Relaxed structures: CsRbBr2F2

Films of CsRbBr2F2 were cut with (100) or (110) faces. Each has the bulk's composition, and bare surfaces. The in-plane lattice was held at the bulk's, and all atoms relaxed.

The (110) surface of CsRbBr2F2 (I4mm), 11.8 Å film, relaxed in HSE06:
24
Lattice="10.4943 0.0498 0 -1.7258 5.7162 0 0 0 21.8364" pbc="T T F"
Br 2.234 0.674 6.136
Br 4.488 1.355 6.341
Cs 9.468 2.859 6.338
F 8.208 5.597 6.521
Rb 5.697 4.839 6.64
F 6.662 2.011 6.689
F 9.295 2.806 9.325
Cs 0.012 0.003 9.369
Br 1.302 3.512 9.362
Br 3.545 4.189 9.427
Rb 6.649 2.007 9.501
F 5.882 4.895 9.47
Rb 5.786 4.865 12.335
Br 4.408 1.331 12.409
F 6.745 2.036 12.366
Br 2.165 0.654 12.474
Cs -0.851 2.862 12.468
F 8.432 5.664 12.511
F 5.799 4.87 15.148
Rb 6.56 1.98 15.196
F 9.071 2.739 15.316
Br 3.625 4.213 15.495
Cs 8.605 5.717 15.498
Br 1.371 3.532 15.701

The (110) surface of CsRbBr2F2 (I4mm), 11.8 Å film, relaxed in PBEsol:
24
Lattice="10.1907 0 0 -1.7027 5.6395 0 0 0 21.8364" pbc="T T F"
Br 1.996 0.603 6.354
Cs 9.248 2.792 6.396
Br 4.299 1.298 6.465
F 8.054 5.508 6.541
F 6.539 1.974 6.745
Rb 5.504 4.739 6.684
F 9.007 2.719 9.348
Cs 0.048 0.014 9.425
Br 1.173 3.431 9.383
Br 3.461 4.122 9.445
Rb 6.361 1.921 9.501
F 5.754 4.814 9.479
Rb 5.51 4.74 12.335
Br 4.313 1.302 12.391
F 6.605 1.994 12.358
Cs -0.804 2.834 12.411
Br 2.024 0.611 12.453
F 8.156 5.539 12.489
F 5.687 4.794 15.091
Rb 6.356 1.919 15.152
F 8.905 2.689 15.295
Br 3.448 4.118 15.372
Cs 8.397 5.612 15.441
Br 1.145 3.422 15.482

The (110) surface of CsRbBr2F2 (I4mm), 11.8 Å film, relaxed in r2SCAN:
24
Lattice="10.38 0.0475 0 -1.708 5.6572 0 0 0 21.8364" pbc="T T F"
Br 2.094 0.632 6.322
Cs 9.404 2.839 6.367
Br 4.39 1.325 6.453
F 8.207 5.564 6.523
F 6.643 2.006 6.732
Rb 5.65 4.792 6.668
F 9.179 2.771 9.343
Cs 0.015 0.005 9.421
Br 1.25 3.464 9.375
Br 3.531 4.152 9.439
Rb 6.521 1.969 9.504
F 5.86 4.856 9.474
Rb 5.667 4.797 12.332
Br 4.385 1.324 12.398
F 6.714 2.027 12.363
Cs -0.839 2.833 12.415
Br 2.104 0.635 12.462
F 8.325 5.6 12.494
F 5.789 4.834 15.104
Rb 6.504 1.964 15.168
F 9.061 2.736 15.314
Br 3.536 4.154 15.383
Br 1.24 3.461 15.515
Cs 8.55 5.668 15.469
